Relaxed structures: SbTaSe4

In a sheet of SbTaSe4, a fraction x of the Sb atoms was replaced by Bi. Every composition used one cell of 24 atoms with 4 of these sites, and the atoms and the in-plane lattice relaxed.

A sheet of SbTaSe4, relaxed in PBEsol (VASP):
24
Lattice="-6.6142 7.0369 0 -6.6142 -7.0369 0 0 0 16.4053" pbc="T T F"
Se -7.972 -5.278 6.495
Se -4.222 -3.518 6.529
Se -7.972 -1.759 6.495
Se -10.837 0 6.529
Se -4.222 0 6.529
Se -7.972 1.759 6.495
Se -4.222 3.518 6.529
Se -7.972 5.278 6.495
Sb -6.532 -3.518 8.187
Ta -9.867 -1.759 8.187
Ta -3.253 -1.759 8.187
Sb -13.147 0 8.187
Sb -6.532 0 8.187
Ta -9.867 1.759 8.187
Ta -3.253 1.759 8.187
Sb -6.532 3.518 8.187
Se -4.222 -3.518 9.845
Se -10.837 0 9.845
Se -4.222 0 9.845
Se -4.222 3.518 9.845
Se -7.972 -5.278 9.878
Se -7.972 -1.759 9.878
Se -7.972 1.759 9.878
Se -7.972 5.278 9.878

A sheet of BiSb3Ta4Se16, relaxed in PBEsol (VASP):
24
Lattice="-6.6561 7.0598 0 -6.6561 -7.0598 0 0 0 16.4565" pbc="T T F"
Se -8.069 -5.242 6.515
Se -8.007 -1.764 6.539
Se -8.007 1.764 6.539
Se -8.069 5.242 6.515
Se -4.257 -3.548 6.576
Se -10.839 0 6.553
Se -4.245 0 6.577
Se -4.257 3.548 6.576
Sb -6.584 -3.527 8.228
Ta -9.912 -1.762 8.228
Ta -3.282 -1.781 8.228
Bi -13.224 0 8.228
Sb -6.559 0 8.228
Ta -9.912 1.762 8.228
Ta -3.282 1.781 8.228
Sb -6.584 3.527 8.228
Se -8.069 -5.242 9.941
Se -4.257 -3.548 9.88
Se -8.007 -1.764 9.917
Se -10.839 0 9.903
Se -4.245 0 9.879
Se -8.007 1.764 9.917
Se -4.257 3.548 9.88
Se -8.069 5.242 9.941

A sheet of BiSbTa2Se8, relaxed in PBEsol (VASP):
24
Lattice="-6.6956 7.0849 0 -6.6956 -7.0849 0 0 0 16.4988" pbc="T T F"
Se -8.101 -5.262 6.541
Se -8.101 -1.823 6.541
Se -8.101 1.823 6.541
Se -8.101 5.262 6.541
Se -4.288 -3.542 6.602
Se -10.899 0 6.582
Se -4.203 0 6.582
Se -4.288 3.542 6.602
Sb -6.634 -3.542 8.249
Ta -9.981 -1.784 8.249
Ta -3.285 -1.784 8.249
Bi -13.293 0 8.249
Bi -6.598 0 8.249
Ta -9.981 1.784 8.249
Ta -3.285 1.784 8.249
Sb -6.634 3.542 8.249
Se -4.288 -3.542 9.896
Se -10.899 0 9.916
Se -4.203 0 9.916
Se -4.288 3.542 9.896
Se -8.101 -5.262 9.958
Se -8.101 -1.823 9.958
Se -8.101 1.823 9.958
Se -8.101 5.262 9.958

A sheet of Bi3SbTa4Se16, relaxed in PBEsol (VASP):
24
Lattice="-6.7307 7.1127 0 -6.7307 -7.1127 0 0 0 16.541" pbc="T T F"
Se -8.188 -1.776 6.541
Se -8.188 1.776 6.541
Se -8.127 -5.385 6.566
Se -4.233 -3.539 6.609
Se -11.038 0 6.631
Se -4.242 0 6.606
Se -4.233 3.539 6.609
Se -8.127 5.385 6.566
Bi -6.644 -3.557 8.27
Ta -10.042 -1.781 8.27
Ta -3.286 -1.763 8.27
Sb -13.39 0 8.27
Bi -6.663 0 8.27
Ta -10.042 1.781 8.27
Ta -3.286 1.763 8.27
Bi -6.644 3.557 8.27
Se -4.233 -3.539 9.931
Se -11.038 0 9.91
Se -4.242 0 9.934
Se -4.233 3.539 9.931
Se -8.127 -5.385 9.975
Se -8.188 -1.776 10
Se -8.188 1.776 10
Se -8.127 5.385 9.975

A sheet of BiTaSe4, relaxed in PBEsol (VASP):
24
Lattice="-6.7636 7.1453 0 -6.7636 -7.1453 0 0 0 16.5833" pbc="T T F"
Se -8.212 -5.359 6.566
Se -4.261 -3.573 6.636
Se -8.212 -1.786 6.566
Se -11.025 0 6.636
Se -4.261 0 6.636
Se -8.212 1.786 6.566
Se -4.261 3.573 6.636
Se -8.212 5.359 6.566
Bi -6.688 -3.573 8.292
Ta -10.075 -1.786 8.292
Ta -3.312 -1.786 8.292
Bi -13.452 0 8.292
Bi -6.688 0 8.292
Ta -10.075 1.786 8.292
Ta -3.312 1.786 8.292
Bi -6.688 3.573 8.292
Se -4.261 -3.573 9.947
Se -11.025 0 9.947
Se -4.261 0 9.947
Se -4.261 3.573 9.947
Se -8.212 -5.359 10.017
Se -8.212 -1.786 10.017
Se -8.212 1.786 10.017
Se -8.212 5.359 10.017
